Relaxed structures: BaLa2S4

In BaLa2S4, one S atom in 16 was replaced by Cl or Sb. All runs used one cell of 28 atoms, in which the atoms and the lattice relaxed.

BaLa2S4 (I-42d), relaxed in HISS:
{"group": "I-42d", "cell": {"a": 8.938, "c": 8.896}, "sites": [["Ba", "4a", 0, 0, 0], ["La", "8d", 0.1252, 0.25, 0.625], ["S", "16e", 0.0769, 0.1696, 0.3126]]}

Cl substituting for S in BaLa2S4 (I-42d), 1 in 16, relaxed in r2SCAN:
28
Lattice="-0.0036 -0.0397 8.956 -8.9631 -0.0215 0.0036 -0.0214 -9.012 0.0399" pbc="T T T"
Ba -8.956 -0.029 0.004
S -2.961 -0.715 0.52
S -6.025 -8.355 0.618
La -3.374 -6.761 1.142
La -5.582 -2.263 1.129
S -6.002 -5.202 1.682
S -2.953 -3.808 1.745
Ba -8.944 -4.548 2.247
S -0.71 -7.469 2.82
S -8.318 -1.582 2.85
La -2.269 -0.987 3.289
La -6.741 -7.925 3.388
S -5.166 -1.534 3.936
S -3.813 -7.478 3.958
Ba -4.562 -4.535 4.484
S -7.515 -5.198 5.062
Cl -1.606 -3.978 5.081
La -7.737 -2.22 5.631
La -1.119 -6.925 5.656
S -1.505 -0.831 6.116
S -7.448 -8.333 6.203
Ba -4.48 -9.048 6.769
S -3.812 -6.068 7.299
S -5.166 -3.007 7.274
La -6.754 -5.641 7.846
La -2.274 -3.461 7.96
S -0.709 -6.087 8.427
S -8.295 -3.039 8.384

Cl substituting for S in BaLa2S4 (I-42d), 1 in 16, relaxed in PBEsol:
28
Lattice="-0.0013 -0.0298 8.7994 -8.8024 -0.0112 0.0014 -0.0111 -8.8445 0.0301" pbc="T T T"
S -2.931 -0.713 0.498
S -5.888 -8.157 0.565
La -3.282 -6.634 1.118
La -5.516 -2.213 1.107
S -5.872 -5.125 1.677
S -2.919 -3.707 1.727
Ba -8.783 -4.451 2.196
S -0.712 -7.347 2.738
S -8.136 -1.518 2.767
La -2.226 -1.009 3.239
La -6.614 -7.74 3.32
S -3.709 -7.351 3.907
S -5.09 -1.481 3.885
Ba -4.468 -4.444 4.403
S -7.388 -5.123 4.948
Cl -1.539 -3.84 4.956
La -1.124 -6.77 5.548
La -7.589 -2.18 5.527
S -1.461 -0.816 6.037
S -7.323 -8.152 6.102
Ba -4.394 -8.869 6.637
S -3.702 -5.923 7.134
S -5.086 -2.963 7.126
La -6.616 -5.559 7.71
La -2.226 -3.363 7.808
S -0.709 -5.944 8.295
S -8.111 -2.985 8.262
Ba -8.798 -0.049 8.796

Cl substituting for S in BaLa2S4 (I-42d), 1 in 16, relaxed in r2SCAN+rVV10:
28
Lattice="-0.0021 -0.0331 8.9006 -8.9172 -0.0188 0.0021 -0.0188 -8.962 0.0332" pbc="T T T"
S -2.953 -0.712 0.51
S -5.988 -8.29 0.592
La -3.338 -6.723 1.131
La -5.577 -2.248 1.12
S -5.965 -5.179 1.682
S -2.942 -3.774 1.74
Ba -8.9 -4.519 2.228
S -0.712 -7.432 2.786
S -8.263 -1.565 2.815
La -2.255 -1.005 3.273
La -6.705 -7.857 3.361
S -3.78 -7.438 3.94
S -5.143 -1.517 3.917
Ba -4.533 -4.506 4.455
S -7.478 -5.176 5.019
Cl -1.583 -3.925 5.026
La -1.134 -6.875 5.615
La -7.69 -2.209 5.593
S -1.494 -0.829 6.092
S -7.413 -8.279 6.164
Ba -4.457 -8.991 6.718
S -3.776 -6.022 7.234
S -5.141 -2.991 7.219
La -6.712 -5.626 7.799
La -2.258 -3.42 7.903
S -8.238 -3.021 8.343
S -0.709 -6.041 8.379
Ba -8.914 -0.061 8.9

Sb substituting for S in BaLa2S4 (I-42d), 1 in 16, spin-polarized, relaxed in r2SCAN:
28
Lattice="-0.0434 -0.0398 9.0411 -8.9622 -0.0806 0.0437 -0.0798 -9.0983 0.0397" pbc="T T T"
Ba -9.035 -9.164 0.085
S -6.072 -8.497 0.647
S -2.947 -0.757 0.57
La -3.459 -6.858 1.181
La -5.642 -2.343 1.176
S -6.049 -5.335 1.708
S -3.05 -3.933 1.752
Ba -8.97 -4.657 2.23
S -0.763 -7.565 2.855
S -8.234 -1.621 2.854
La -2.237 -1.098 3.338
La -6.81 -8.12 3.416
S -3.909 -7.61 3.989
S -5.138 -1.611 3.974
Ba -4.66 -4.651 4.558
Sb -1.439 -3.851 5.103
S -7.686 -5.247 5.156
La -1.247 -6.991 5.713
La -7.794 -2.232 5.753
S -1.536 -0.732 6.21
S -7.514 -8.413 6.269
Ba -4.492 -0.091 6.81
S -3.951 -6.204 7.428
S -5.222 -3.075 7.394
La -6.847 -5.735 7.949
La -2.33 -3.49 8.104
S -0.786 -6.151 8.502
S -8.317 -3.092 8.542

Sb substituting for S in BaLa2S4 (I-42d), 1 in 16, spin-polarized, relaxed in PBEsol (doubtful):
28
Lattice="-0.0321 -0.0591 8.8856 -8.8319 -0.0613 0.0326 -0.061 -8.8803 0.0594" pbc="T T T"
S -2.936 -0.738 0.513
S -5.953 -8.234 0.617
La -3.361 -6.685 1.179
La -5.577 -2.263 1.155
S -5.924 -5.205 1.713
S -3.004 -3.793 1.788
Ba -8.816 -4.52 2.194
S -0.777 -7.387 2.8
S -8.102 -1.538 2.776
La -2.217 -1.097 3.243
La -6.703 -7.836 3.386
S -5.096 -1.533 3.921
S -3.804 -7.44 3.966
Ba -4.578 -4.526 4.507
S -7.539 -5.21 5.025
Sb -1.407 -3.706 5.033
La -1.25 -6.827 5.638
La -7.619 -2.196 5.629
S -1.481 -0.839 6.088
S -7.416 -8.21 6.211
Ba -4.423 -0.106 6.671
S -3.821 -6.044 7.285
S -5.146 -3.045 7.259
La -6.717 -5.647 7.818
La -2.287 -3.413 7.987
S -0.782 -6.011 8.394
S -8.152 -3.052 8.391
Ba -8.912 -8.998 8.975

Sb substituting for S in BaLa2S4 (I-42d), 1 in 16, spin-polarized, relaxed in r2SCAN+rVV10:
28
Lattice="-0.0388 -0.039 8.9883 -8.9221 -0.0751 0.039 -0.0744 -9.0437 0.0388" pbc="T T T"
Ba -8.989 -9.11 0.079
S -6.039 -8.421 0.625
S -2.945 -0.747 0.556
La -3.415 -6.812 1.173
La -5.626 -2.319 1.165
S -6.009 -5.302 1.709
S -3.032 -3.886 1.755
Ba -8.923 -4.619 2.205
S -0.77 -7.516 2.828
S -8.196 -1.597 2.822
La -2.229 -1.107 3.312
La -6.778 -8.028 3.395
S -3.88 -7.566 3.977
S -5.127 -1.59 3.958
Ba -4.627 -4.615 4.533
S -7.642 -5.239 5.102
Sb -1.411 -3.832 5.07
La -1.258 -6.959 5.685
La -7.736 -2.216 5.708
S -7.487 -8.358 6.243
S -1.532 -0.761 6.189
Ba -4.476 -0.087 6.766
S -5.195 -3.062 7.34
S -3.91 -6.158 7.37
La -6.806 -5.719 7.901
La -2.311 -3.45 8.051
S -0.785 -6.113 8.463
S -8.263 -3.076 8.492

Sb substituting for S in BaLa2S4 (I-42d), 1 in 16, spin-polarized, relaxed in HISS:
28
Lattice="-0.0441 -0.0385 9.0115 -8.9137 -0.0814 0.0444 -0.0806 -9.0637 0.0384" pbc="T T T"
Ba -8.987 -9.13 0.086
S -6.039 -8.463 0.642
S -2.932 -0.757 0.568
La -3.436 -6.831 1.177
La -5.613 -2.336 1.171
S -6.016 -5.317 1.705
S -3.034 -3.914 1.743
Ba -8.922 -4.642 2.222
S -0.766 -7.537 2.843
S -8.19 -1.615 2.843
La -2.225 -1.095 3.328
La -6.772 -8.093 3.402
S -3.89 -7.583 3.978
S -5.116 -1.605 3.966
Ba -4.633 -4.633 4.54
S -7.649 -5.222 5.139
Sb -1.426 -3.846 5.076
La -1.243 -6.971 5.696
La -7.754 -2.22 5.736
S -1.534 -0.733 6.199
S -7.48 -8.378 6.251
Ba -4.471 -0.088 6.792
S -3.927 -6.179 7.4
S -5.197 -3.062 7.365
La -6.81 -5.71 7.92
La -2.313 -3.471 8.073
S -0.784 -6.126 8.477
S -8.269 -3.078 8.52
